Relaxed structures: AgAl

In AgAl, one Ag atom in 16 (next to 10 Ag and 2 Al) was replaced by Zn, Pd or Au. All runs used one cell of 32 atoms, in which the atoms and the lattice relaxed.

AgAl (P2/m), relaxed in PBE (VASP):
{"group": "P2/m", "cell": {"a": 5.092, "b": 2.936, "c": 9.269, "beta": 100.96}, "sites": [["Ag", "1a", 0, 0, 0], ["Ag", "1e", 0.5, 0.5, 0], ["Ag", "2n", 0.2546, 0.5, 0.2618], ["Al", "1f", 0, 0.5, 0.5], ["Al", "1g", 0.5, 0, 0.5], ["Al", "2m", 0.2492, 0, 0.7546]]}

Zn substituting for Ag (next to 10 Ag and 2 Al) in AgAl (P2/m), 1 in 16, relaxed in PBE (VASP):
{"group": "C2/m", "cell": {"a": 10.185, "b": 11.651, "c": 9.716, "beta": 110.21}, "sites": [["Ag", "2b", 0, 0.5, 0], ["Ag", "4g", 0, 0.2477, 0], ["Ag", "8j", 0.0021, 0.374, 0.261], ["Ag", "8j", 0.0043, 0.1233, 0.259], ["Ag", "8j", 0.2479, 0.124, 0.0002], ["Al", "2c", 0, 0, 0.5], ["Al", "2d", 0, 0.5, 0.5], ["Al", "4h", 0, 0.2491, 0.5], ["Al", "4i", 0.2448, 0.5, 0.2463], ["Al", "4i", 0.2487, 0, 0.2478], ["Al", "8j", 0.2474, 0.2509, 0.246], ["Al", "8j", 0.2498, 0.3747, 0.4998], ["Zn", "2a", 0, 0, 0]]}

Pd substituting for Ag (next to 10 Ag and 2 Al) in AgAl (P2/m), 1 in 16, relaxed in PBE (VASP):
{"group": "C2/m", "cell": {"a": 10.12, "b": 11.803, "c": 9.662, "beta": 110.42}, "sites": [["Ag", "2b", 0, 0.5, 0], ["Ag", "4g", 0, 0.2493, 0], ["Ag", "8j", 0.0022, 0.3756, 0.2615], ["Ag", "8j", 0.003, 0.1249, 0.2611], ["Ag", "8j", 0.249, 0.1249, 0.9988], ["Al", "2c", 0, 0, 0.5], ["Al", "2d", 0, 0.5, 0.5], ["Al", "4h", 0, 0.2493, 0.5], ["Al", "4i", 0.2353, 0, 0.2357], ["Al", "4i", 0.2481, 0.5, 0.2461], ["Al", "8j", 0.2477, 0.2502, 0.2463], ["Al", "8j", 0.2492, 0.3758, 0.5013], ["Pd", "2a", 0, 0, 0]]}

Au substituting for Ag (next to 10 Ag and 2 Al) in AgAl (P2/m), 1 in 16, relaxed in PBE (VASP):
{"group": "C2/m", "cell": {"a": 10.2, "b": 11.757, "c": 9.695, "beta": 110.51}, "sites": [["Ag", "2b", 0, 0.5, 0], ["Ag", "4g", 0, 0.25, 0], ["Ag", "8j", 0.0022, 0.1254, 0.2625], ["Ag", "8j", 0.0023, 0.3753, 0.2616], ["Ag", "8j", 0.2492, 0.3746, 0.0012], ["Al", "2c", 0, 0, 0.5], ["Al", "2d", 0, 0.5, 0.5], ["Al", "4h", 0, 0.2501, 0.5], ["Al", "4i", 0.2418, 0, 0.2408], ["Al", "4i", 0.2456, 0.5, 0.2467], ["Al", "8j", 0.2477, 0.2503, 0.2464], ["Al", "8j", 0.2495, 0.3753, 0.5013], ["Au", "2a", 0, 0, 0]]}
